Relaxed structures: CuInSn2O6

In CuInSn2O6, a fraction x of the Sn atoms was replaced by Ge. Every composition used one cell of 10 atoms with 2 of these sites, and the atoms and the lattice relaxed.

CuInSnGeO6 (R3), relaxed in PBE (VASP):
{"group": "R3", "cell": {"a": 5.294, "c": 14.889}, "sites": [["Cu", "3a", 0, 0, 0.5984], ["Ge", "3a", 0, 0, 0.8464], ["In", "3a", 0, 0, 0.3605], ["O", "9b", 0.0019, 0.2966, 0.7649], ["O", "9b", 0.0476, 0.7122, 0.9149], ["Sn", "3a", 0, 0, 0.1554]]}

CuInGe2O6 (R3), relaxed in PBE (VASP):
{"group": "R3", "cell": {"a": 5.119, "c": 14.897}, "sites": [["Cu", "3a", 0, 0, 0.5972], ["Ge", "3a", 0, 0, 0.1615], ["Ge", "3a", 0, 0, 0.8437], ["In", "3a", 0, 0, 0.3619], ["O", "9b", 0.0082, 0.372, 0.4334], ["O", "9b", 0.0575, 0.71, 0.9118]]}
